Relaxed structures: InGa2P3

The amount of Si in strained InGa2P3 was varied, by putting it in place of one P atom (next to 2 Ga and 2 In) in cells of 30 and 12 atoms. In each cell the atoms and the lattice normal to the strained plane relaxed.

InGa2P3 (Imm2), under -1% of biaxial strain in the (001) plane (on the ordered crystal's own axes), relaxed in PBEsol (VASP):
{"group": "Imm2", "cell": {"a": 3.897, "b": 11.712, "c": 5.648}, "sites": [["Ga", "4d", 0, 0.3308, 0.9998], ["In", "2a", 0, 0, 0.9988], ["P", "2b", 0, 0.5, 0.7783], ["P", "4d", 0, 0.1754, 0.7367]]}

Si substituting for P (next to 2 Ga and 2 In) in InGa2P3 (Imm2), under -1% of biaxial strain in the (001) plane (on the ordered crystal's own axes), 6.67% Si, relaxed in PBEsol (VASP):
30
Lattice="5.8562 5.8494 -2.8469 -5.8562 5.8494 -2.8469 0 7.788 5.6714" pbc="T T T"
Si 0 9.76 -4.073
P 0 13.639 -4.114
Ga -2.001 9.735 -2.84
Ga 2.001 9.735 -2.84
P -2.042 3.902 -1.5
P 2.042 3.902 -1.5
P -2.074 7.788 -1.494
P 2.074 7.788 -1.494
P -2.065 11.687 -1.487
P 2.065 11.687 -1.487
In 0 3.892 -0.012
Ga -3.881 7.767 -0.002
In 0 7.798 -0.036
Ga 3.881 7.767 -0.002
Ga -3.882 11.706 -0.004
In 0 11.685 -0.023
Ga 3.882 11.706 -0.004
In 0 15.619 -0.048
P -3.808 9.738 1.313
P 3.808 9.738 1.313
P -3.798 13.664 1.321
P 3.798 13.664 1.321
P 0 5.855 1.571
P 0 9.739 1.57
P 0 13.654 1.554
Ga -1.993 9.75 2.816
Ga 1.993 9.75 2.816
Ga -1.981 13.636 2.821
Ga 1.981 13.636 2.821
In 0 7.757 5.643

Si substituting for P (next to 2 Ga and 2 In) in InGa2P3 (Imm2), under -1% of biaxial strain in the (001) plane (on the ordered crystal's own axes), 16.7% Si, relaxed in PBEsol (VASP):
12
Lattice="5.8562 -1.9467 -2.8716 -5.8562 -1.9467 -2.8716 0 3.9013 -5.7482" pbc="T T T"
Ga -1.983 1.943 -8.615
Ga 1.983 1.943 -8.615
P -2.058 0.003 -7.253
P 2.058 0.003 -7.253
In 0 0.03 -5.787
Ga -3.846 0.015 -5.724
Ga 3.846 0.015 -5.724
P -3.778 -1.944 -4.394
P 3.778 -1.944 -4.394
P 0 -1.95 -4.154
Si 0 1.96 -4.1
In 0 -0.027 -0.064
